Relaxed structures: K5AuAs2

Biaxial strain was applied to K5AuAs2 in the (10-10) plane. Positive strain is tensile. The atoms and the rest of the lattice relaxed, so that the only stress is the imposed one.

K5AuAs2 (P63/mmc), -0.8% biaxial strain in the (10-10) plane, relaxed in PBEsol (VASP):
{"group": "Cmcm", "cell": {"a": 5.649, "b": 9.918, "c": 18.998}, "sites": [["As", "8f", 0, 0.3313, 0.6201], ["Au", "4c", 0, 0.3341, 0.75], ["K", "4c", 0, 0.3331, 0.25], ["K", "8f", 0, 0.0015, 0.146], ["K", "8f", 0, 0.3344, 0.0496]]}

K5AuAs2 (P63/mmc), +0.8% biaxial strain in the (10-10) plane, relaxed in PBEsol (VASP):
{"group": "Cmcm", "cell": {"a": 5.74, "b": 9.819, "c": 19.305}, "sites": [["As", "8f", 0, 0.3347, 0.6216], ["Au", "4c", 0, 0.3322, 0.75], ["K", "4c", 0, 0.3341, 0.25], ["K", "8f", 0, 0.0008, 0.6471], ["K", "8f", 0, 0.3326, 0.0491]]}

K5AuAs2 (P63/mmc), +1.6% biaxial strain in the (10-10) plane, relaxed in PBEsol (VASP):
{"group": "Cmcm", "cell": {"a": 5.785, "b": 9.773, "c": 19.458}, "sites": [["As", "8f", 0, 0.3363, 0.6223], ["Au", "4c", 0, 0.3312, 0.75], ["K", "4c", 0, 0.3348, 0.25], ["K", "8f", 0, 0.0017, 0.6476], ["K", "8f", 0, 0.332, 0.049]]}

K5AuAs2 (P63/mmc), +1.6% biaxial strain in the (10-10) plane, other dimensions held, relaxed in PBEsol (VASP):
{"group": "Cmcm", "cell": {"a": 5.785, "b": 9.863, "c": 19.458}, "sites": [["As", "8f", 0, 0.3353, 0.6224], ["Au", "4c", 0, 0.332, 0.75], ["K", "4c", 0, 0.3343, 0.25], ["K", "8f", 0, 0.0012, 0.6473], ["K", "8f", 0, 0.3325, 0.049]]}
